Relaxed structures: Al4P3As

One point defect at a time was put into Al4P3As: P vacancy (site 1 of 2); P vacancy (site 2 of 2); Cu interstitial. The perfect cell has 32 atoms. Its lattice was held, and the atoms relaxed.

A neutral P vacancy (site 1 of 2) in Al4P3As (Amm2), 32-atom cell, spin-polarized, relaxed in r2SCAN:
31
Lattice="7.82 0 0 -3.91 0 7.8176 0 -11.05 0" pbc="T T T"
P 0.036 -6.914 0.01
P 3.874 -6.914 0.01
Al 1.955 -5.467 0.061
Al 5.865 -5.759 0.367
P 1.955 -9.726 1.894
Al 0.019 -2.748 1.924
Al 3.891 -2.748 1.924
P 5.865 -9.626 1.956
Al 0.047 -8.293 1.985
Al 3.863 -8.293 1.985
P 1.955 -4.103 2.027
P 5.865 -4.113 2.001
Al 5.865 -11.045 3.893
As 0.124 -6.788 3.95
As 3.786 -6.788 3.95
P -0.004 -1.378 3.861
P 3.914 -1.378 3.861
Al 1.955 -0.013 3.882
Al -1.955 -5.538 3.964
Al 1.955 -5 4.278
Al 0.106 -2.979 5.651
Al 3.804 -2.979 5.651
P 1.955 -9.665 5.841
P -1.955 -9.649 5.836
Al 0.012 -8.293 5.859
Al 3.899 -8.293 5.859
P -1.955 -4.161 5.876
As 0.051 -1.474 7.668
As 3.859 -1.474 7.668
Al -1.955 -0.05 7.719
Al 1.955 -11.006 7.798

A neutral P vacancy (site 1 of 2) in Al4P3As (Amm2), 32-atom cell, spin-polarized, relaxed in PBEsol:
31
Lattice="7.8115 0 0 -3.9057 0 7.8078 0 -11.0331 0" pbc="T T T"
P 0.038 -6.902 0.005
P 3.868 -6.902 0.005
Al 1.953 -5.456 0.063
Al 5.859 -5.73 0.348
P 1.953 -9.717 1.885
Al 0.022 -2.742 1.924
Al 3.884 -2.742 1.924
P 5.859 -9.609 1.961
Al 0.049 -8.278 1.98
Al 3.857 -8.278 1.98
P 1.953 -4.102 2.037
P 5.859 -4.099 2.006
As 0.139 -6.767 3.942
As 3.766 -6.767 3.942
P -0.001 -1.381 3.865
P 3.907 -1.381 3.865
Al 1.953 -0.012 3.878
Al 5.859 0 3.893
Al -1.953 -5.533 3.959
Al 1.953 -4.979 4.294
Al 0.128 -2.997 5.642
Al 3.777 -2.997 5.642
P -1.953 -9.632 5.828
P 1.953 -9.65 5.836
Al 0.012 -8.279 5.848
Al 3.894 -8.279 5.848
P -1.953 -4.148 5.871
As 0.055 -1.481 7.648
As 3.85 -1.481 7.648
Al -1.953 -0.057 7.703
Al 1.953 -10.985 7.794

A neutral P vacancy (site 2 of 2) in Al4P3As (Amm2), 32-atom cell, spin-polarized, relaxed in r2SCAN:
{"group": "Cmm2", "cell": {"a": 7.82, "b": 15.635, "c": 11.05}, "sites": [["Al", "4c", 0.25, 0.25, 0.5013], ["Al", "4c", 0.25, 0.25, 0.996], ["Al", "4d", 0.2363, 0.5, 0.4958], ["Al", "4d", 0.2459, 0.5, 0.9963], ["Al", "4e", 0, 0.0975, 0.7495], ["Al", "4e", 0, 0.1276, 0.2514], ["Al", "4e", 0, 0.3717, 0.2518], ["Al", "4e", 0, 0.3719, 0.7528], ["As", "2a", 0, 0, 0.1246], ["As", "2b", 0, 0.5, 0.1289], ["As", "4e", 0, 0.2377, 0.6308], ["P", "2b", 0, 0.5, 0.6291], ["P", "4e", 0, 0.2499, 0.1222], ["P", "8f", 0.249, 0.1235, 0.873], ["P", "8f", 0.2495, 0.3738, 0.3762]]}

A neutral P vacancy (site 2 of 2) in Al4P3As (Amm2), 32-atom cell, spin-polarized, relaxed in PBEsol:
{"group": "Cmm2", "cell": {"a": 7.811, "b": 15.616, "c": 11.033}, "sites": [["Al", "4c", 0.25, 0.25, 0.5012], ["Al", "4c", 0.25, 0.25, 0.9955], ["Al", "4d", 0.24, 0.5, 0.4986], ["Al", "4d", 0.246, 0.5, 0.9956], ["Al", "4e", 0, 0.0963, 0.7471], ["Al", "4e", 0, 0.1278, 0.2514], ["Al", "4e", 0, 0.3718, 0.753], ["Al", "4e", 0, 0.372, 0.2528], ["As", "2a", 0, 0, 0.1244], ["As", "2b", 0, 0.5, 0.1287], ["As", "4e", 0, 0.2372, 0.6312], ["P", "2b", 0, 0.5, 0.6297], ["P", "4e", 0, 0.2504, 0.1221], ["P", "8f", 0.2477, 0.1235, 0.872], ["P", "8f", 0.2499, 0.1258, 0.3769]]}

A neutral Cu interstitial in Al4P3As (Amm2), 32-atom cell, relaxed in r2SCAN:
33
Lattice="7.82 0 0 -3.91 0 7.8176 0 -11.05 0" pbc="T T T"
Al 2.03 -5.512 0.005
Al 5.879 -5.512 0.005
Al 3.954 -8.334 1.844
P 1.999 -9.66 1.927
P 5.91 -9.66 1.927
Al 0.044 -8.325 1.922
P 2 -4.11 1.922
P 5.909 -4.11 1.922
Al 0.044 -2.762 1.961
Al 3.954 -2.76 1.962
Al -1.911 -11.038 3.88
Al 1.999 -11.038 3.88
As 0.044 -6.901 3.883
As 3.954 -6.907 3.852
Al -1.887 -5.457 3.853
Al 1.975 -5.457 3.853
P 3.954 -1.357 3.873
P 0.044 -1.349 3.868
P -1.906 -9.653 5.827
P 1.994 -9.653 5.827
P -1.891 -4.12 5.837
P 1.979 -4.12 5.837
Al 0.044 -2.713 5.793
Al 3.954 -2.732 5.796
Al 0.044 -8.302 5.87
Al 3.954 -8.332 5.868
Cu 3.954 -5.44 5.927
Al -1.911 -10.983 7.782
Al 1.999 -10.983 7.782
P -3.866 -6.898 7.804
P 0.044 -6.896 7.783
As -3.866 -1.363 7.793
As 0.044 -1.357 7.796

A neutral Cu interstitial in Al4P3As (Amm2), 32-atom cell, relaxed in PBEsol:
33
Lattice="7.8115 0 0 -3.9057 0 7.8078 0 -11.0331 0" pbc="T T T"
Al 2.025 -5.502 0.007
Al 5.875 -5.502 0.007
Al 3.95 -8.328 1.828
P 1.995 -9.647 1.926
P 5.905 -9.647 1.926
Al 0.044 -8.312 1.92
P 1.998 -4.102 1.921
P 5.902 -4.102 1.921
Al 0.044 -2.759 1.964
Al 3.95 -2.757 1.963
As 3.95 -6.903 3.838
Al -1.909 -11.02 3.878
Al 1.998 -11.02 3.878
As 0.044 -6.888 3.881
Al -1.889 -5.447 3.852
Al 1.978 -5.447 3.852
P 3.95 -1.353 3.869
P 0.044 -1.344 3.864
P -1.905 -9.635 5.819
P 1.993 -9.635 5.819
P -1.891 -4.113 5.834
P 1.98 -4.113 5.834
Al 0.044 -2.71 5.784
Al 3.95 -2.729 5.788
Al 0.044 -8.291 5.864
Al 3.95 -8.312 5.862
Cu 3.95 -5.449 5.901
Al -1.909 -10.963 7.771
Al 1.998 -10.963 7.771
P -3.861 -6.884 7.797
P 0.044 -6.882 7.77
As -3.861 -1.362 7.786
As 0.044 -1.355 7.787
